Relaxed structures: HfTiSi2

The amount of Ge in HfTiSi2 was varied, by putting it in place of one Si atom (site 5 of 6) in cells of 32 and 16 atoms. In each cell the atoms and the lattice relaxed.

HfTiSi2 (Cm), relaxed in PBEsol (VASP):
{"group": "Cm", "cell": {"a": 13.329, "b": 7.377, "c": 5.099, "beta": 90.56}, "sites": [["Hf", "2a", 0.0366, 0, 0.1731], ["Hf", "2a", 0.2888, 0.5, 0.9258], ["Hf", "4b", 0.2132, 0.2501, 0.4286], ["Si", "2a", 0.0963, 0.5, 0.6556], ["Si", "2a", 0.1, 0, 0.6635], ["Si", "2a", 0.3579, 0, 0.4546], ["Si", "2a", 0.3589, 0.5, 0.4422], ["Si", "4b", 0.1446, 0.2521, 0.94], ["Si", "4b", 0.3985, 0.2412, 0.1549], ["Ti", "2a", 0.0375, 0.5, 0.171], ["Ti", "2a", 0.285, 0, 0.9307], ["Ti", "4b", 0.4631, 0.2504, 0.6742]]}

Ge substituting for Si (site 5 of 6) in HfTiSi2 (Cm), 6.25% Ge, relaxed in PBEsol (VASP):
32
Lattice="0 -7.3885 0 -6.6734 -3.6942 -0.0307 -0.0467 0 -10.2102" pbc="T T T"
Si -5.359 -9.168 -9.446
Hf -0.517 -7.388 -9.364
Si -5.359 -5.609 -9.446
Ti -0.542 -3.694 -9.338
Hf -2.893 -5.522 -8.041
Si -4.837 -3.694 -7.977
Hf -2.893 -1.866 -8.041
Si -4.795 -7.388 -7.919
Ge -1.342 -7.388 -6.862
Si -1.316 -3.694 -6.866
Ti -6.187 -9.213 -6.791
Ti -6.187 -5.564 -6.791
Ti -3.843 -7.388 -5.47
Hf -3.891 -3.694 -5.503
Si -1.966 -5.508 -5.402
Si -1.966 -1.881 -5.402
Si -5.341 -9.171 -4.333
Si -5.341 -5.606 -4.333
Hf -0.511 -7.388 -4.217
Ti -0.519 -3.694 -4.23
Hf -2.865 -5.54 -2.924
Si -4.807 -3.694 -2.869
Hf -2.865 -1.848 -2.924
Si -4.792 -7.388 -2.804
Si -1.297 -3.694 -1.762
Ti -6.192 -9.239 -1.693
Si -1.347 -7.388 -1.728
Ti -6.192 -5.538 -1.693
Ti -3.802 -7.388 -0.372
Hf -3.857 -3.694 -0.396
Si -1.933 -5.525 -0.314
Si -1.933 -1.864 -0.314

Ge substituting for Si (site 5 of 6) in HfTiSi2 (Cm), 12.5% Ge, relaxed in PBEsol (VASP):
16
Lattice="-0.0217 0 -5.1115 0 -7.401 0 -6.6817 -3.7005 -0.0286" pbc="T T T"
Si -5.344 -9.185 -4.338
Hf -0.495 -7.401 -4.259
Si -5.344 -5.617 -4.338
Ti -0.516 -3.7 -4.233
Hf -2.878 -5.531 -2.932
Si -4.822 -3.7 -2.873
Hf -2.878 -1.87 -2.932
Si -4.779 -7.401 -2.814
Ge -1.324 -7.401 -1.765
Si -1.297 -3.7 -1.761
Ti -6.174 -9.229 -1.687
Ti -6.174 -5.573 -1.687
Ti -3.821 -7.401 -0.366
Hf -3.872 -3.7 -0.397
Si -1.945 -5.516 -0.295
Si -1.945 -1.885 -0.295
